Monoclinic Si2PN3 from first principles

This crystal was modelled from GeN2 (Pa-3) by replacing 25% of the N by P in an ordered pattern, then replacing Ge by Si.

Structure relaxed by r2SCAN in the program VASP. Also run on that structure: G0W0@HSE06 (VASP).

Computing times, on virtual CPUs of a shared Intel Xeon server
Method | k-points | One run
r2SCAN (VASP) | 7×5×6 | 4.1 min on 1 CPU
revTPSS (VASP) | 7×5×6 | 5.3 min on 1 CPU
M11-L (VASP) | 7×5×6 | 24 min on 1 CPU
DD-RSH-CAM (VASP) | 4×3×3 | 2.8 min on 8 CPUs
HSE06 (VASP) | 4×3×3 | 3.7 min on 8 CPUs
G0W0@HSE06 (VASP) | 3×2×2 | 5.1 min on 16 CPUs
evGW0@r2SCAN (VASP) | 3×2×2 | 9.6 min on 12 CPUs
G0W0+BSE (VASP) | 6×5×6 | 18 min on 16 CPUs
One run is the wall time to compute the 12-atom cell from scratch, at fixed geometry with those k-points, plus any analysis of its bands, orbitals and charges, which differs between methods. One run of DD-RSH-CAM (VASP) leaves out the run for its permittivity. The time of a method with +BSE in its name includes its semilocal bands and screening, but not the run whose gap it borrows.

The G0W0@HSE06 k-mesh misses a band edge, which was reached by a step of 0.25 eV along the r2SCAN bands. The formation energy's elemental references include orthorhombic P. Optical values are for the mean permittivity over polarisations, from direct transitions, broadened by 0.1 eV or more, and lack excitons, local fields and phonons. They have a k-mesh of their own (10×8×10), which can leave them a few per cent off. For G0W0@HSE06 they come from the transitions of r2SCAN, all moved by the difference between the direct gaps, which can jump by a few tenths of an eV where that gap changes its k-point or its bands. The onset of absorption is not the band gap. In tests on known crystals, it was typically 23% too low in PBEsol and 8% too low in r2SCAN.

Property | Method and value
Band gap (eV) | r2SCAN gives 2.37, G0W0@HSE06 gives 3.34
Formation energy (eV/atom) | r2SCAN gives −0.286
Volume per atom (Å³) | r2SCAN gives 10.82
Onset of strong absorption (10 per μm), in eV | r2SCAN gives 3.16, G0W0@HSE06 gives 4.06

In r2SCAN the gap is indirect. In GPAW, PBEsol gives a formation energy of −0.281 eV/atom (while in VASP it gives −0.339 eV/atom). The self-consistent evGW0@r2SCAN in the program VASP gives a band gap of 3.10 eV. The machine-learned potential MACE-MPA-0 disagrees on the formation energy, giving −0.121 eV/atom. Excitons were added by the Bethe-Salpeter equation (G0W0+BSE, in VASP), on r2SCAN bands moved rigidly to the gap of G0W0@HSE06. The equation's k-mesh and limited bands can put its refractive index 5% off, or 10% near the absorption edge. Too narrow a borrowed gap puts the excitons too low by as much, and an index too high. In G0W0+BSE, the mean refractive index at 589 nm is 2.73.

At 0 K, the machine-learned potential MACE-MPA-0 finds it unstable, with imaginary vibration at the zone centre (down to 173i cm⁻¹).

data_Si2PN3
_symmetry_space_group_name_H-M 'P21'
_symmetry_Int_Tables_number 4
_cell_length_a 4.358
_cell_length_b 5.735
_cell_length_c 5.198
_cell_angle_alpha 90
_cell_angle_beta 90.29
_cell_angle_gamma 90
loop_
_atom_site_label
_atom_site_fract_x
_atom_site_fract_y
_atom_site_fract_z
N1 0.3573 0.5343 0.3616
N2 0.5827 0.389 0.2258
P1 0.0975 0.4052 0.8535
N3 0.136 0.051 0.3618
Si1 0.04 0.021 0.7218
Si2 0.5224 0.0994 0.3245